Relaxed structures: V3Ga

In V3Ga, the spins of the V atoms were started parallel, alternating in sign from one plane of V to the next, or absent. The atoms, the lattice and the sizes of the moments relaxed in each state.

V3Ga (Pm-3n), spins ferromagnetic, relaxed in PBE (GPAW):
{"group": "Pm-3n", "cell": {"a": 4.798}, "sites": [["Ga", "2a", 0, 0, 0], ["V", "6c", 0, 0.5, 0.25]]}

V3Ga (Pm-3n), spins ferromagnetic, relaxed in r2SCAN (VASP) (doubtful):
{"group": "Pm-3n", "cell": {"a": 4.764}, "sites": [["Ga", "2a", 0, 0, 0], ["V", "6c", 0, 0.5, 0.25]]}

V3Ga (Pm-3n), spins alternating (111) planes, relaxed in PBE (GPAW):
{"group": "Pm-3n", "cell": {"a": 4.797}, "sites": [["Ga", "2a", 0, 0, 0], ["V", "6c", 0, 0.5, 0.25]]}

V3Ga (Pm-3n), no spin, relaxed in PBE (GPAW):
{"group": "Pm-3n", "cell": {"a": 4.797}, "sites": [["Ga", "2a", 0, 0, 0], ["V", "6c", 0, 0.5, 0.25]]}

V3Ga (Pm-3n), no spin, relaxed in r2SCAN (VASP):
{"group": "Pm-3n", "cell": {"a": 4.757}, "sites": [["Ga", "2a", 0, 0, 0], ["V", "6c", 0, 0.5, 0.25]]}
